Computed properties of Ca2CoZn2 (Immm)

This crystal was modelled from Ca2PdZn2 (Immm) by replacing Pd by Co.

We optimised the atoms and lattice with plane-wave PBEsol in VASP, keeping the symmetry. For comparison we relaxed it with the machine-learned potential PET-OMat-S.

Computing times, on virtual CPUs of a shared Intel Xeon server
Method | k-points | One run
PBEsol (VASP) | 11×11×11 | not given
r2SCAN (VASP) | 11×11×11 | not given
PET-OMat-S | n/a | under 1 s on 1 CPU
PBEsol+DMFT (w2dynamics) | 8×8×8 | 7.9 min on 8 CPUs
One run is the wall time to compute the 5-atom cell from scratch, at fixed geometry with those k-points, plus any analysis of its bands, orbitals and charges, which differs between methods. DMFT's k-points and times are for primitive cells, which can have fewer atoms, and one run covers its bands and all the iterations of its loop.

The cell's proportions changed by 23% as it relaxed. The properties listed below are for a state with no moment on Co. The density of states is a broadened average over interpolated bands, and can be 20% or more from the value at the Fermi level itself. A review of the runs doubts the formation energy and density of states from r2SCAN (VASP), as a missing or small moment may come from starting with too little spin, or none. A review of the runs doubts the density of states, as the average over energy may be far from the value at the Fermi level itself, and can even change the other way.

{"space_group": "Immm (No. 71)", "abc_angstrom": [4.053, 5.538, 9.117], "angles": [90, 90, 90], "sites": [["Ca", "4i", 0, 0, 0.3058], ["Zn", "4g", 0, 0.2344, 0], ["Co", "2b", 0.5, 0, 0]]}

At 0 K, PET-OMat-S finds no imaginary vibration in a supercell of 40 atoms.

Property | Method and value
Formation energy (eV/atom) | PBEsol gives −0.073, PET-OMat-S gives −0.103
Volume per atom (Å³) | PBEsol gives 20.46, PET-OMat-S gives 21.75
Bulk modulus (GPa) | PET-OMat-S gives 45
Density of states at E_F (states/eV per atom) | PBEsol gives 0.68

It has no band gap in PBEsol. Dynamical mean-field theory (PBEsol+DMFT in w2dynamics; U = 7.3 eV and J = 0.88 eV on Co d) describes the paramagnet at 600 K. Such results depend on U and J. The paramagnet is a Fermi liquid. It has a mass enhancement of 1.4 and no large unscreened d moment.